ZnScAlSSe3 (P1)

This crystal was derived from ZnIn2SSe3 (P1) by replacing 50% of the In by Sc in an ordered pattern, then replacing In by Al.

How was it computed?
Our DFT code relaxed the cell in r2SCAN, with our DFT code's soft PAW datasets, plane waves to 500 eV, Gaussian smearing of 0.02 eV. That geometry also served for the hybrid HSE06 (VASP). A copy was also relaxed with PBEsol (our DFT code).

Computing times, on virtual CPUs of a shared AMD EPYC server
Method | k-points | One run
r2SCAN (our DFT code) | 5×5×5 | 97 s on 1 CPU
PBEsol (our DFT code) | 5×5×5 | 64 s on 1 CPU
mBJ (VASP) | 5×5×5 | not given
r2SCANh (our DFT code) | 3×3×3 | 2 min on 1 CPU
HSE06 (VASP) | 3×3×3 | not given
One run is the wall time to compute the 7-atom cell from scratch, at fixed geometry with those k-points, plus any analysis of its bands, orbitals and charges, which differs between methods.

The formation energy's elemental references include the S8 molecule.

What does the calculation predict?
Property | r2SCAN | HSE06 | PBEsol
Band gap (eV) | 2.42 | 3.18 | 2.03
Formation energy (eV/atom) | −1.250 | n/a | −1.021
Volume per atom (Å³) | 25.62 | n/a | 24.78
Mean static permittivity | 8.7 | n/a | 9.6
Bulk modulus (GPa) | n/a | n/a | 33
Harmonic-mean electron mass (m_e) | 0.825 | n/a | 0.765

In r2SCAN the gap is indirect; the valence edge is mainly Se p; the conduction edge is mainly Sc d. mBJ in the program VASP disagrees on the harmonic-mean electron mass, giving 1.063 m_e. mBEEF in the program VASP has no result, as its relaxation didn't settle in 14 steps.

What is known of its stability?
At 0 K, r2SCAN finds no imaginary vibration at the zone centre.

Where are the atoms?
The crystal is triclinic (P1). Its primitive cell in POSCAR format:
ZnScAlSSe3
1.0
5.7677 -0.0229 -0.0034
0.052 5.834 0.0219
2.8619 2.8674 5.338
S Zn Se Sc Al
1 1 3 1 1
Direct
0.875 0.3456 0.7476
0.9988 0.9982 0.0019
0.1105 0.1058 0.2717
0.383 0.8914 0.7364
0.6281 0.615 0.2734
0.5146 0.49 0.9954
0.7561 0.2449 0.5094